Relaxed structures: WSiC2

One point defect at a time was put into WSiC2: Si-on-C antisite (next to 1 Si and 3 W); C-on-Si antisite (site 1 of 2); C-on-W antisite (site 2 of 2). The perfect cell has 32 atoms. Its lattice was held, and the atoms relaxed.

A neutral Si-on-C antisite (next to 1 Si and 3 W) in WSiC2 (P3m1), 32-atom cell, relaxed in PBE (GPAW):
{"group": "P3m1", "cell": {"a": 6.233, "c": 11.142}, "sites": [["C", "1b", "1/3", "2/3", 0.0284], ["C", "1b", "1/3", "2/3", 0.5032], ["C", "1c", "2/3", "1/3", 0.7448], ["C", "3d", 0.1683, 0.3365, 0.7299], ["C", "3d", 0.2985, 0.1493, 0.9819], ["C", "3d", 0.3409, 0.1704, 0.5129], ["C", "3d", 0.5037, 0.0074, 0.2802], ["Si", "1a", 0, 0, 0.2777], ["Si", "1a", 0, 0, 0.4768], ["Si", "1b", "1/3", "2/3", 0.6742], ["Si", "3d", 0.341, 0.1705, 0.6835], ["Si", "3d", 0.501, 0.0019, 0.4509], ["W", "1b", "1/3", "2/3", 0.2062], ["W", "1c", "2/3", "1/3", 0.9451], ["W", "3d", 0.1825, 0.365, 0.9156], ["W", "3d", 0.379, 0.1895, 0.1621]]}

A neutral C-on-Si antisite (site 1 of 2) in WSiC2 (P3m1), 32-atom cell, relaxed in PBE (GPAW):
{"group": "P3m1", "cell": {"a": 6.233, "c": 11.142}, "sites": [["C", "1a", 0, 0, 0.3079], ["C", "1a", 0, 0, 0.4488], ["C", "1b", "1/3", "2/3", 0.0151], ["C", "1b", "1/3", "2/3", 0.5016], ["C", "1c", "2/3", "1/3", 0.723], ["C", "3d", 0.1665, 0.333, 0.7322], ["C", "3d", 0.3031, 0.1516, 0.4974], ["C", "3d", 0.3372, 0.1686, 0.0066], ["C", "3d", 0.5033, 0.0066, 0.2731], ["Si", "1b", "1/3", "2/3", 0.6776], ["Si", "3d", 0.0036, 0.5018, 0.4452], ["Si", "3d", 0.3282, 0.1641, 0.673], ["W", "1b", "1/3", "2/3", 0.1936], ["W", "1c", "2/3", "1/3", 0.9191], ["W", "3d", 0.1692, 0.3385, 0.923], ["W", "3d", 0.3087, 0.1543, 0.19]]}

A neutral C-on-W antisite (site 2 of 2) in WSiC2 (P3m1), 32-atom cell, relaxed in PBE (GPAW):
{"group": "P3m1", "cell": {"a": 6.233, "c": 11.142}, "sites": [["C", "1a", 0, 0, 0.0586], ["C", "1a", 0, 0, 0.2066], ["C", "1a", 0, 0, 0.4989], ["C", "1b", "1/3", "2/3", 0.7345], ["C", "1c", "2/3", "1/3", 0.2707], ["C", "3d", 0.0023, 0.5012, 0.4946], ["C", "3d", 0.138, 0.276, 0.2559], ["C", "3d", 0.3323, 0.1661, 0.7335], ["C", "3d", 0.5061, 0.0122, 0.0117], ["Si", "1a", 0, 0, 0.6783], ["Si", "1c", "2/3", "1/3", 0.4427], ["Si", "3d", 0.0001, 0.5, 0.6767], ["Si", "3d", 0.1636, 0.3273, 0.437], ["W", "1b", "1/3", "2/3", 0.9266], ["W", "3d", 0.016, 0.508, 0.1892], ["W", "3d", 0.3045, 0.1523, 0.9316]]}
